Relaxed structures from a DFT study of interstitial P in BeO (P63mc)

They can include metastable forms and reference structures, such as a clean host or a free molecule. Learned potentials proposed many of the starting structures, and made any amorphous part.

A periodic cell (Be112O112P, charge -1), relaxed in r2SCAN with forces of up to 0.18 eV/Å left:
225
Lattice="-1.3454 11.6517 -4.3705 -9.4179 6.991 4.3705 9.4179 -2.3303 8.741" pbc="T T T"
O -1.354 8.557 -2.739
O -2.692 10.88 -2.716
O 0 10.876 -2.715
O -4.058 13.167 -2.714
Be -1.348 10.11 -2.187
Be -2.688 12.438 -2.182
O -1.583 5.494 -0.804
O 0.004 3.096 -0.566
Be 0.004 6.132 -0.556
O 0 7.773 -0.606
O -6.74 14.765 -0.55
O -2.714 7.791 -0.538
O -4.04 10.104 -0.528
O -1.344 10.107 -0.542
O 1.348 10.102 -0.54
O -5.375 12.409 -0.549
O -2.687 12.429 -0.527
Be 0.001 1.587 0.003
Be -2.751 6.221 -0.035
Be -1.354 8.542 -0.014
Be 1.357 8.538 -0.014
Be -4.042 8.555 0.016
Be -5.385 10.872 0.011
Be -2.693 10.879 0.001
Be 0.003 10.877 0
Be 2.697 10.873 0.014
Be -6.702 13.214 -0.047
Be -4.042 13.185 0.018
Be -1.341 13.2 0.023
Be -8.072 15.54 -0.01
Be -5.398 15.529 0.021
Be -1.241 4.053 0.082
Be 1.248 4.053 0.082
O 0.002 5.12 0.586
O -1.396 8.649 1.635
O 1.4 8.65 1.635
O -8.065 10.859 1.6
O -9.415 13.211 1.626
O -6.656 13.241 1.557
O -8.06 15.541 1.634
O 0.003 1.562 1.667
O -4.075 3.869 1.663
O -5.431 6.217 1.664
O -2.814 6.187 1.655
O 2.818 6.184 1.654
O -4.046 8.547 1.663
O 4.047 8.546 1.668
O -6.733 8.552 1.666
O -5.383 10.879 1.658
O -2.706 10.9 1.654
O 0.004 10.894 1.657
O 2.715 10.905 1.662
O -4.02 13.203 1.666
O -1.338 13.197 1.676
O -5.373 15.544 1.671
O -1.464 3.782 1.772
O 1.467 3.782 1.773
P 0.001 6.113 1.866
Be -7.964 12.42 2.038
Be 0.002 8.037 2.146
Be -9.417 14.797 2.125
Be 1.348 0.784 2.192
Be -2.753 3.039 2.221
Be 2.757 3.038 2.222
Be -4.116 5.427 2.192
Be 4.12 5.424 2.189
Be -2.691 7.745 2.186
Be 2.692 7.742 2.186
Be -5.394 7.773 2.198
Be -6.737 10.109 2.221
Be -4.041 10.099 2.193
Be 4.048 10.101 2.196
Be -1.371 10.152 2.189
Be 1.379 10.153 2.189
Be -5.36 12.431 2.184
Be -2.687 12.433 2.2
Be 0.008 12.432 2.201
Be -6.711 14.76 2.177
Be -4.038 14.751 2.216
Be -8.071 17.094 2.186
Be 0.002 3.126 2.25
Be -1.642 5.286 2.428
Be 1.646 5.286 2.428
O -7.829 12.485 3.565
O 1.351 0.777 3.849
O 4.051 0.764 3.849
O 5.389 3.094 3.823
O -6.742 5.44 3.843
O -2.689 7.747 3.848
O 2.697 7.749 3.846
O -8.072 7.774 3.849
O -5.381 7.767 3.846
O 0.003 7.773 3.842
O 5.386 7.772 3.843
O -4.022 10.091 3.841
O -1.34 10.097 3.842
O 1.353 10.099 3.841
O 4.037 10.097 3.842
O -5.309 12.428 3.832
O -2.666 12.426 3.849
O 0.006 12.426 3.85
O -6.7 14.778 3.835
O -2.734 3.067 3.886
O 0.003 3.103 3.904
O 2.735 3.065 3.888
O -4.075 5.429 3.858
O 4.081 5.427 3.856
O -6.717 10.107 3.855
O -4.029 14.759 3.861
O -1.471 5.364 4.04
O 1.477 5.363 4.04
Be -6.659 13.208 4.334
Be 2.71 1.532 4.396
Be 5.392 1.551 4.382
Be 4.055 3.872 4.392
Be 0.003 6.146 4.362
Be -8.077 6.228 4.377
Be -5.401 6.218 4.382
Be 5.402 6.22 4.376
Be -4.033 8.54 4.37
Be -1.348 8.528 4.374
Be 1.355 8.53 4.372
Be 4.038 8.545 4.369
Be -6.73 8.571 4.38
Be 6.728 8.558 4.375
Be -5.383 10.87 4.373
Be -2.684 10.87 4.374
Be 0.007 10.87 4.371
Be 2.698 10.873 4.376
Be -4.004 13.204 4.382
Be -1.333 13.202 4.386
Be 1.349 13.202 4.382
Be -5.372 15.539 4.393
Be -2.688 15.538 4.39
Be -1.377 3.826 4.456
Be 1.382 3.826 4.457
Be -2.748 6.208 4.454
Be 2.753 6.209 4.452
O 6.664 3.925 5.928
O 6.732 -0.769 6.038
O 2.701 1.547 6.047
O 5.389 1.567 6.029
O 4.025 3.891 6.04
O -5.379 6.206 6.034
O 0 6.197 6.035
O 5.383 6.227 6.027
O -6.698 8.503 6.036
O -4.026 8.535 6.023
O -1.343 8.534 6.025
O 1.349 8.534 6.022
O 4.034 8.533 6.02
O -5.336 10.857 6.035
O -2.67 10.87 6.022
O 0.006 10.868 6.02
O 2.685 10.865 6.024
O -3.983 13.208 6.029
O -1.327 13.205 6.03
O 1.334 13.204 6.028
O -2.688 15.542 6.037
O -1.343 3.853 6.09
O 1.349 3.854 6.091
O -2.715 6.222 6.082
O 2.719 6.223 6.079
Be 7.971 3.1 6.41
Be 6.718 5.445 6.544
Be 0.003 7.748 6.546
Be -1.335 10.088 6.548
Be 1.347 10.086 6.547
Be 4.033 10.075 6.549
Be 4.055 0.791 6.574
Be 6.742 0.791 6.591
Be 0.003 3.089 6.601
Be 2.696 3.098 6.59
Be 5.367 3.117 6.556
Be -4.043 5.433 6.59
Be -1.35 5.428 6.573
Be 1.353 5.43 6.571
Be 4.047 5.44 6.586
Be -5.366 7.75 6.566
Be -2.693 7.767 6.574
Be 2.698 7.768 6.573
Be 5.383 7.773 6.561
Be -4.016 10.084 6.551
Be -2.663 12.43 6.552
Be 0.005 12.423 6.555
Be 2.674 12.424 6.55
Be -4.027 14.762 6.564
Be -1.349 14.765 6.564
O 8.073 -1.548 8.218
O 4.034 0.773 8.22
O 6.722 0.789 8.224
O 0.001 3.101 8.241
O 2.675 3.102 8.233
O 5.317 3.113 8.204
O -4.033 5.437 8.234
O -1.346 5.437 8.226
O 1.346 5.438 8.224
O 4.033 5.441 8.23
O -2.69 7.767 8.212
O 0.002 7.758 8.188
O 2.696 7.767 8.21
O -1.341 10.096 8.194
O 1.348 10.096 8.193
O -2.676 12.441 8.189
O 0.001 12.428 8.202
O -1.346 14.766 8.21
Be 6.735 -0.747 8.745
Be 5.391 1.555 8.745
Be -1.34 8.529 8.722
Be 1.346 8.529 8.72
Be -2.706 10.887 8.695
Be 0.003 10.873 8.717
Be -1.344 13.215 8.729
Be 1.339 3.889 8.76
Be 4.01 3.885 8.757
Be -2.687 6.218 8.761
Be 0.001 6.213 8.75
Be 2.689 6.219 8.759
O -1.347 8.531 10.341
O 1.333 3.888 10.408
O 0 6.213 10.394
Be 2.666 3.111 10.937
Be -1.342 5.448 10.941
Be 1.342 5.448 10.941
Be 0.003 7.776 10.924

A periodic cell (Be112O112P, charge +1), relaxed in r2SCAN:
225
Lattice="-1.3454 11.6517 -4.3705 -9.4179 6.991 4.3705 9.4179 -2.3303 8.741" pbc="T T T"
O -1.355 8.554 -2.721
O -2.691 10.874 -2.717
O 0.019 10.866 -2.685
O -4.039 13.198 -2.728
Be -1.352 10.097 -2.185
Be -2.692 12.426 -2.186
O -0.038 7.74 -0.589
O -2.714 7.762 -0.552
O -0.003 3.103 -0.534
O -1.353 5.43 -0.535
O -4.046 10.093 -0.542
O -1.345 10.102 -0.528
O -5.383 12.421 -0.544
O -2.692 12.425 -0.531
O -6.733 14.757 -0.534
O 1.406 10.093 -0.376
Be 1.372 8.322 -0.181
Be 0.001 1.553 0.004
Be -1.348 3.88 -0.002
Be -2.699 6.208 -0.005
Be -0.016 6.195 0.013
Be -4.052 8.539 -0.004
Be -1.381 8.529 -0.022
Be -5.391 10.87 -0.003
Be -2.721 10.875 0.003
Be -0.049 10.92 -0.026
Be -6.729 13.193 -0.014
Be -4.044 13.202 -0.009
Be -8.07 15.54 0.004
Be 2.015 9.81 1.212
O 1.542 8.198 1.363
O 3.029 10.968 1.438
O -4.046 3.874 1.641
O -1.351 3.876 1.643
O 1.336 3.876 1.647
O 2.75 6.115 1.644
O -5.39 6.207 1.649
O -2.71 6.195 1.644
O -4.071 8.534 1.649
O -1.447 8.518 1.604
O 4.069 8.546 1.614
O -5.413 10.87 1.642
O -9.418 13.203 1.641
O -6.729 13.188 1.621
O -4.052 13.207 1.64
O -5.361 15.531 1.605
O -0.001 1.547 1.654
O -0.018 6.213 1.658
O -6.732 8.54 1.655
O -8.078 10.876 1.651
O -2.784 10.875 1.657
O -0.289 11.075 1.688
O -1.391 13.273 1.653
O -8.064 15.543 1.671
Be 2.778 7.638 2.149
Be -6.685 14.733 2.117
Be 1.346 0.787 2.179
Be -2.692 3.102 2.173
Be -0.006 3.107 2.179
Be 2.683 3.111 2.183
Be -4.046 5.428 2.175
Be -1.349 5.435 2.179
Be 1.338 5.429 2.178
Be 4.065 5.391 2.19
Be -2.737 7.736 2.169
Be -5.398 7.759 2.184
Be -0.019 7.841 2.203
Be -1.532 10.049 2.235
Be -6.744 10.095 2.183
Be -4.099 10.088 2.184
Be 4.177 10.114 2.169
Be -8.075 12.427 2.179
Be -5.389 12.417 2.173
Be -2.722 12.439 2.189
Be -0.061 12.578 2.222
Be -9.443 14.746 2.15
Be -4.024 14.755 2.163
Be -8.051 17.086 2.163
P 0.683 9.936 2.51
O -6.644 14.703 3.724
O 1.346 0.786 3.836
O 4.058 0.847 3.778
O -2.692 3.097 3.819
O -0.003 3.111 3.829
O 2.688 3.11 3.838
O 5.388 3.125 3.839
O -6.727 5.437 3.846
O -4.042 5.437 3.828
O -1.355 5.424 3.83
O 1.344 5.431 3.835
O 4.041 5.438 3.841
O -8.074 7.761 3.845
O -5.389 7.762 3.839
O -2.7 7.765 3.827
O 2.662 7.779 3.811
O 5.372 7.776 3.829
O -6.74 10.094 3.833
O -4.065 10.089 3.837
O 4.018 10.107 3.812
O -8.073 12.43 3.835
O -5.369 12.404 3.823
O -2.701 12.434 3.843
O -4.006 14.749 3.818
O -0.021 7.719 3.898
O -1.432 10.119 3.915
O -0.036 12.461 3.871
O 1.241 10.203 4.057
Be 4.254 -0.637 4.209
Be -4.028 3.88 4.341
Be -5.332 15.511 4.307
Be -0.02 1.577 4.369
Be 2.691 1.569 4.361
Be 5.412 1.597 4.37
Be -1.353 3.881 4.357
Be 1.344 3.884 4.367
Be 4.036 3.888 4.373
Be -8.069 6.215 4.378
Be -5.381 6.214 4.361
Be -2.688 6.213 4.352
Be -0.013 6.177 4.381
Be 2.687 6.196 4.367
Be 5.378 6.22 4.373
Be -6.735 8.545 4.364
Be -4.041 8.541 4.362
Be -1.372 8.529 4.406
Be 4.025 8.549 4.359
Be 6.725 8.548 4.374
Be -8.08 10.871 4.37
Be -5.397 10.859 4.37
Be -2.762 10.892 4.407
Be 2.728 10.925 4.401
Be -6.7 13.161 4.355
Be -4.039 13.201 4.366
Be -1.379 13.243 4.392
Be 1.315 8.432 4.464
Be -0.162 10.978 4.547
O 2.692 1.536 6.018
O 5.41 1.591 6.016
O -1.352 3.901 6.009
O 1.349 3.885 6.022
O 4.035 3.886 6.021
O 6.73 3.896 6.025
O -5.378 6.213 6.036
O -2.677 6.223 5.998
O 0.003 6.204 6.033
O 2.689 6.217 6.015
O 5.373 6.22 6.017
O -6.734 8.549 6.012
O -4.027 8.546 6.009
O -1.351 8.547 6.046
O 4.027 8.545 6.008
O -5.377 10.846 6.022
O -2.713 10.885 6.048
O 2.691 10.877 6.031
O -4.03 13.203 6.021
O -1.352 13.217 6.039
O 1.342 13.201 6.027
O -2.674 15.535 6.022
O 1.34 8.534 6.053
O -0.046 10.902 6.111
Be 4.081 0.782 6.518
Be -3.997 5.422 6.497
Be -1.341 5.441 6.55
Be -5.379 7.802 6.511
Be -4.007 14.752 6.549
Be 6.754 0.788 6.55
Be 2.699 3.116 6.555
Be 5.388 3.123 6.559
Be 8.074 3.111 6.557
Be -0.018 3.15 6.556
Be 1.35 5.437 6.56
Be 4.033 5.439 6.553
Be 6.714 5.441 6.55
Be -2.693 7.765 6.554
Be -0.013 7.753 6.58
Be 2.698 7.76 6.571
Be 5.376 7.768 6.55
Be -4.042 10.093 6.563
Be -1.383 10.095 6.603
Be 1.336 10.102 6.578
Be 4.039 10.093 6.556
Be -2.695 12.436 6.573
Be 2.688 12.431 6.563
Be -0.01 12.46 6.602
Be -1.338 14.767 6.566
O -3.96 5.418 8.125
O 8.076 -1.556 8.212
O 4.03 0.768 8.178
O 6.724 0.773 8.201
O 0.002 3.123 8.21
O 2.69 3.101 8.205
O 5.375 3.105 8.206
O -1.319 5.438 8.2
O 1.355 5.435 8.208
O 4.028 5.434 8.202
O -2.687 7.768 8.208
O -0.002 7.765 8.218
O 2.689 7.762 8.208
O -1.357 10.098 8.23
O 1.34 10.094 8.207
O -2.691 12.441 8.216
O -0.002 12.444 8.233
O -1.343 14.768 8.218
Be 6.736 -0.774 8.739
Be 2.689 1.562 8.749
Be 5.384 1.557 8.73
Be -1.331 3.891 8.74
Be 1.351 3.887 8.745
Be 4.034 3.883 8.739
Be -2.632 6.215 8.732
Be 0.019 6.211 8.746
Be 2.692 6.21 8.746
Be 1.344 8.54 8.746
Be -0.004 10.874 8.744
Be -1.34 8.546 8.754
Be -2.692 10.891 8.754
Be -1.354 13.219 8.75
O 1.351 3.88 10.397
O -2.587 6.218 10.386
O 0.03 6.212 10.396
O -1.333 8.552 10.396
Be 2.691 3.107 10.928
Be -1.292 5.436 10.933
Be 1.356 5.433 10.931
Be 0.007 7.767 10.928

A periodic cell (Be112O112P, charge +3), relaxed in r2SCAN with forces of up to 0.18 eV/Å left:
225
Lattice="-1.3454 11.6517 -4.3705 -9.4179 6.991 4.3705 9.4179 -2.3303 8.741" pbc="T T T"
O -1.347 8.548 -2.729
O -2.694 10.871 -2.714
O 0 10.875 -2.723
O -4.037 13.199 -2.715
Be -1.357 10.098 -2.194
Be -2.691 12.421 -2.189
O -1.338 5.436 -0.551
O -2.693 7.781 -0.555
O 0.002 7.771 -0.557
O 0.014 3.099 -0.537
O -4.044 10.107 -0.54
O -1.353 10.106 -0.544
O 1.313 10.09 -0.528
O -5.383 12.433 -0.534
O -2.685 12.43 -0.535
O -6.717 14.77 -0.546
Be -2.689 6.224 -0.082
Be 0.022 6.221 -0.053
Be 0.007 1.55 0.008
Be -1.336 3.863 -0.041
Be 1.33 8.525 0.002
Be -4.049 8.56 -0.041
Be -1.339 8.554 -0.042
Be -5.389 10.877 -0.008
Be -2.699 10.875 -0.01
Be -0.033 10.872 0.004
Be -6.732 13.193 -0.009
Be -4.034 13.178 -0.005
Be -1.343 13.195 -0.005
Be -5.378 15.434 -0.013
Be -8.075 15.533 -0.007
Be -9.427 17.867 -0.004
Be 2.546 10.788 0.152
O -4.033 3.881 1.633
O -1.338 3.861 1.598
O 1.348 3.888 1.644
O -5.386 6.223 1.628
O -2.686 6.217 1.561
O 0.026 6.226 1.591
O 2.693 6.217 1.644
O -6.724 8.547 1.647
O -4.039 8.548 1.623
O -1.338 8.549 1.621
O -8.07 10.875 1.641
O -5.38 10.88 1.645
O -2.694 10.88 1.645
O -9.416 13.208 1.641
O -6.726 13.208 1.64
O -4.033 13.218 1.647
O -1.349 13.22 1.641
O -8.071 15.537 1.646
O -5.383 15.53 1.626
O 0.007 1.551 1.656
O 4.036 8.537 1.684
O 1.346 8.551 1.652
O -0.01 10.881 1.652
O 2.659 10.882 1.716
Be -1.309 5.421 1.944
Be -4.042 5.437 2.003
Be -2.688 7.781 2
Be -2.684 3.092 2.146
Be -5.388 7.778 2.146
Be 0.009 7.769 2.145
Be 1.332 0.771 2.179
Be 0.008 3.101 2.16
Be 2.688 3.128 2.173
Be 1.356 5.44 2.158
Be 4.037 5.452 2.181
Be 2.687 7.762 2.199
Be -6.725 10.105 2.173
Be -4.038 10.11 2.159
Be -1.354 10.108 2.165
Be 1.312 10.092 2.227
Be 4.023 10.082 2.24
Be -8.07 12.423 2.17
Be -5.381 12.43 2.179
Be -2.689 12.433 2.182
Be -0.011 12.434 2.187
Be -6.755 14.732 2.185
Be -4.029 14.749 2.199
Be -9.428 14.759 2.167
Be -8.115 17.073 2.184
O -1.321 5.426 3.59
O -3.958 5.47 3.721
O -2.678 7.692 3.719
O 4.156 0.711 3.794
O 1.368 0.775 3.833
O -2.68 3.107 3.822
O 0.001 3.108 3.828
O 2.699 3.099 3.828
O 5.372 3.147 3.84
O -6.707 5.44 3.825
O 1.342 5.439 3.826
O 4.028 5.449 3.832
O -8.063 7.764 3.838
O -5.377 7.769 3.831
O 0.003 7.761 3.821
O 2.684 7.77 3.841
O -6.721 10.102 3.829
O -4.028 10.089 3.823
O -1.354 10.088 3.826
O -8.061 12.427 3.816
O -5.376 12.433 3.83
O -2.693 12.428 3.833
O -0.001 12.427 3.832
O -6.728 14.762 3.833
O -4.042 14.779 3.844
O 5.381 7.771 3.851
O 1.331 10.092 3.855
O 4.03 10.095 3.86
P -2.57 6.15 4.322
Be -6.754 8.567 4.346
Be -4.102 8.596 4.35
Be 2.654 1.58 4.381
Be -1.329 3.781 4.378
Be 1.348 3.886 4.367
Be 4.022 3.921 4.375
Be 2.7 6.225 4.371
Be 5.381 6.223 4.373
Be -5.453 6.252 4.353
Be 0.095 6.253 4.378
Be 4.036 8.541 4.387
Be 6.73 8.537 4.386
Be -1.258 8.596 4.358
Be 1.365 8.553 4.382
Be -8.069 10.88 4.357
Be -5.387 10.89 4.358
Be -2.691 10.887 4.367
Be 0.002 10.888 4.375
Be 2.685 10.873 4.388
Be 5.382 10.866 4.383
Be -6.725 13.198 4.364
Be -4.035 13.202 4.374
Be -1.343 13.2 4.369
Be -5.397 15.481 4.434
Be -2.663 15.491 4.413
Be 5.383 1.727 4.515
O 2.693 1.554 6.002
O -1.375 3.935 6.01
O 1.333 3.89 6.012
O 4.023 3.896 6.017
O 6.722 3.888 6.022
O -5.392 6.205 5.999
O -0.061 6.216 6.011
O 2.667 6.216 6.016
O 5.372 6.215 6.016
O 1.33 8.538 6.027
O 4.028 8.541 6.029
O -6.734 8.554 6.01
O -4.03 8.565 5.997
O -1.344 8.556 5.996
O -5.382 10.883 6.013
O -2.692 10.882 6.021
O -0.005 10.882 6.021
O 2.684 10.874 6.029
O -4.034 13.208 6.021
O -1.342 13.207 6.017
O 1.345 13.21 6.021
O -2.687 15.525 6.048
O 6.748 -0.792 6.103
O 5.359 1.578 6.079
Be 8.08 3.119 6.55
Be -4.129 5.332 6.527
Be 4.023 5.451 6.548
Be 6.723 5.453 6.537
Be -5.433 7.802 6.454
Be -2.646 7.903 6.526
Be 2.684 12.424 6.536
Be 4.013 0.789 6.603
Be 6.733 0.791 6.594
Be 0.001 3.116 6.561
Be 2.684 3.117 6.553
Be 5.366 3.144 6.58
Be 1.337 5.433 6.56
Be -1.394 5.466 6.65
Be 0.007 7.769 6.57
Be 2.687 7.768 6.559
Be 5.375 7.769 6.552
Be -4.044 10.15 6.554
Be -1.339 10.143 6.562
Be 1.341 10.1 6.557
Be 4.032 10.093 6.555
Be -2.687 12.446 6.556
Be 0 12.437 6.555
Be -4.031 14.749 6.585
Be -1.337 14.751 6.565
O -2.912 6.342 6.675
Be -3.88 6.901 7.809
O 8.083 -1.559 8.237
O 4.025 0.777 8.224
O 6.724 0.774 8.211
O 0.001 3.1 8.203
O 2.683 3.107 8.196
O 5.372 3.116 8.205
O 1.35 5.441 8.202
O 4.03 5.444 8.194
O -0.022 7.764 8.212
O 2.682 7.77 8.206
O -1.35 10.103 8.207
O 1.341 10.1 8.203
O -2.689 12.439 8.205
O 0.007 12.434 8.204
O -1.336 14.76 8.21
O -1.285 5.401 8.289
O -4.133 5.442 8.368
O -2.743 7.851 8.365
Be 5.377 1.546 8.723
Be 2.683 1.558 8.745
Be 1.346 3.883 8.74
Be 4.016 3.897 8.711
Be 2.694 6.221 8.733
Be 1.349 8.55 8.739
Be -2.681 10.912 8.748
Be 0.007 10.886 8.738
Be -1.342 13.213 8.736
Be 0.051 6.213 8.78
Be -1.305 8.587 8.798
Be -2.499 6.101 8.95
O 1.347 3.885 10.389
O 0.011 6.215 10.413
O -1.337 8.549 10.416
Be 2.684 3.107 10.905
Be 1.355 5.434 10.929
Be 0.018 7.767 10.939
Be -1.304 5.413 10.993

A periodic cell (Be112O112P, charge +5), relaxed in r2SCAN with forces of up to 0.11 eV/Å left:
225
Lattice="-1.3454 11.6517 -4.3705 -9.4179 6.991 4.3705 9.4179 -2.3303 8.741" pbc="T T T"
O -1.345 8.547 -2.722
O -2.694 10.878 -2.725
O -0.003 10.879 -2.724
O -4.041 13.206 -2.725
Be -1.368 10.098 -2.198
Be -2.702 12.421 -2.194
O -0.005 3.104 -0.543
O -1.345 5.43 -0.54
O -2.691 7.773 -0.535
O -0.003 7.761 -0.545
O -4.041 10.097 -0.54
O -1.354 10.097 -0.542
O 1.311 10.08 -0.535
O -5.386 12.422 -0.536
O -2.689 12.42 -0.538
O -6.726 14.756 -0.543
Be -2.689 6.217 -0.09
Be -0.015 1.551 -0.004
Be -1.345 3.861 -0.033
Be 0.012 6.214 -0.039
Be 1.323 8.51 0.007
Be -4.055 8.558 -0.041
Be -1.336 8.554 -0.039
Be -5.384 10.866 -0.007
Be -2.702 10.866 -0.01
Be -0.049 10.872 0.008
Be -4.037 13.141 -0.002
Be -6.738 13.169 -0.008
Be -1.352 13.179 -0.002
Be -5.391 15.335 0.017
Be -8.084 15.524 -0.005
Be -9.45 17.869 -0.009
Be 2.5 10.799 0.135
O -0.013 1.556 1.648
O -4.034 3.882 1.644
O -1.35 3.882 1.642
O 1.333 3.893 1.647
O -5.381 6.216 1.649
O -2.691 6.212 1.621
O -0.007 6.213 1.642
O 2.684 6.219 1.645
O -4.04 8.541 1.648
O -1.347 8.54 1.646
O 1.337 8.54 1.649
O 4.032 8.553 1.63
O -8.08 10.867 1.642
O -5.383 10.869 1.648
O -2.694 10.867 1.648
O -0.005 10.868 1.65
O -9.423 13.199 1.644
O -6.736 13.188 1.643
O -4.033 13.193 1.648
O -1.342 13.194 1.643
O -5.389 15.478 1.626
O -6.726 8.542 1.65
O 2.675 10.864 1.669
O -8.069 15.535 1.65
Be -4.056 5.423 1.947
Be -2.694 7.788 1.944
Be -1.329 5.421 1.962
Be -5.398 7.776 2.149
Be 1.301 0.776 2.177
Be -2.691 3.083 2.156
Be 0.003 3.099 2.169
Be 2.668 3.143 2.178
Be 1.351 5.437 2.17
Be 4.032 5.456 2.182
Be 0.006 7.766 2.16
Be 2.685 7.763 2.189
Be -6.731 10.102 2.171
Be -4.042 10.113 2.165
Be -1.355 10.109 2.169
Be 1.313 10.079 2.22
Be 4.035 10.081 2.212
Be -8.081 12.411 2.176
Be -5.387 12.412 2.182
Be -2.688 12.413 2.185
Be -0.004 12.419 2.189
Be -9.436 14.749 2.17
Be -6.779 14.694 2.191
Be -4.02 14.701 2.207
Be -8.152 17.057 2.193
O 4.08 0.749 3.815
O 1.351 0.773 3.83
O -2.687 3.09 3.833
O -0.007 3.11 3.834
O 2.688 3.104 3.832
O 5.376 3.145 3.838
O -6.716 5.438 3.838
O 1.336 5.439 3.833
O 4.033 5.447 3.829
O -8.085 7.765 3.827
O -5.395 7.774 3.849
O 0.012 7.768 3.835
O 2.696 7.771 3.829
O 5.381 7.77 3.827
O -6.735 10.107 3.827
O -4.035 10.087 3.839
O -1.344 10.097 3.83
O 1.342 10.098 3.844
O 4.035 10.097 3.83
O -8.075 12.429 3.828
O -5.382 12.43 3.833
O -2.69 12.421 3.835
O 0.004 12.43 3.829
O -6.725 14.766 3.83
O -4.04 14.762 3.832
O -3.964 5.482 3.863
O -1.429 5.483 3.855
O -2.696 7.679 3.866
P -2.692 6.212 4.338
Be -6.797 8.583 4.333
Be 2.612 1.597 4.394
Be -1.337 3.71 4.412
Be 1.343 3.886 4.375
Be 4.011 3.93 4.38
Be 2.717 6.227 4.368
Be 5.386 6.226 4.368
Be -5.518 6.277 4.375
Be 0.15 6.286 4.413
Be 4.048 8.543 4.373
Be 6.723 8.539 4.371
Be -4.159 8.628 4.377
Be -1.181 8.649 4.391
Be 1.398 8.566 4.378
Be -8.084 10.881 4.359
Be -5.403 10.895 4.362
Be -2.689 10.889 4.37
Be 0.019 10.906 4.375
Be 2.696 10.873 4.376
Be 5.382 10.86 4.371
Be -6.732 13.185 4.369
Be -4.032 13.18 4.377
Be -1.34 13.194 4.376
Be -5.382 15.423 4.408
Be -2.667 15.481 4.394
Be 5.349 1.754 4.504
O -2.693 6.21 5.9
O 6.734 -0.787 6.017
O 2.697 1.546 6.006
O 5.379 1.564 6.039
O -1.343 3.868 6.015
O 1.346 3.88 6.019
O 4.035 3.886 6.02
O 6.725 3.887 6.026
O -5.372 6.225 6.027
O 0.009 6.212 6.015
O 2.694 6.217 6.012
O 5.381 6.219 6.017
O -4.045 8.528 6.029
O 1.353 8.543 6.019
O 4.036 8.547 6.015
O -6.77 8.569 5.997
O -1.303 8.574 5.999
O -5.39 10.877 6.018
O -2.693 10.872 6.024
O 0.007 10.888 6.02
O 2.693 10.875 6.017
O -4.039 13.208 6.017
O -1.343 13.204 6.019
O 1.351 13.21 6.02
O -2.688 15.534 6.017
Be -5.501 7.834 6.428
Be 8.074 3.111 6.545
Be -4.192 5.251 6.507
Be 4.043 5.45 6.546
Be 6.724 5.456 6.538
Be 5.379 7.775 6.545
Be -2.612 7.994 6.51
Be 4.035 10.091 6.55
Be 2.676 12.415 6.537
Be 4.019 0.78 6.586
Be 6.738 0.775 6.572
Be 0.039 3.065 6.569
Be 2.696 3.108 6.558
Be 5.377 3.143 6.578
Be -1.178 5.335 6.607
Be 1.401 5.422 6.568
Be 0.055 7.776 6.578
Be 2.709 7.771 6.557
Be 1.355 10.105 6.554
Be -4.05 10.182 6.567
Be -1.321 10.173 6.566
Be 0.004 12.443 6.555
Be -2.688 12.452 6.557
Be -4.027 14.754 6.564
Be -1.34 14.752 6.556
Be -4.078 7.011 7.758
O -4.034 5.519 8.129
O -2.765 7.718 8.13
O 8.07 -1.558 8.206
O 4.034 0.775 8.204
O 6.725 0.769 8.196
O 0.004 3.095 8.202
O 2.69 3.105 8.199
O 5.375 3.108 8.215
O -1.316 5.414 8.188
O 1.352 5.434 8.202
O 4.033 5.439 8.198
O -0.012 7.762 8.202
O 2.688 7.764 8.204
O -1.353 10.092 8.203
O 1.34 10.092 8.201
O -2.686 12.437 8.203
O 0.005 12.431 8.205
O -1.344 14.759 8.201
Be 5.379 1.531 8.713
Be 2.687 1.557 8.742
Be 1.35 3.875 8.744
Be 4.012 3.897 8.709
Be 2.696 6.219 8.737
Be 1.366 8.547 8.742
Be 0.016 10.889 8.741
Be -1.344 13.214 8.737
Be -2.533 6.117 8.845
Be 0.052 6.213 8.761
Be -1.252 8.599 8.776
Be -2.675 10.92 8.753
O 1.35 3.88 10.389
O 0 6.207 10.385
O -1.355 8.535 10.371
Be 2.677 3.099 10.909
Be 1.346 5.429 10.918
Be 0.011 7.755 10.927
Be -1.317 5.416 10.957
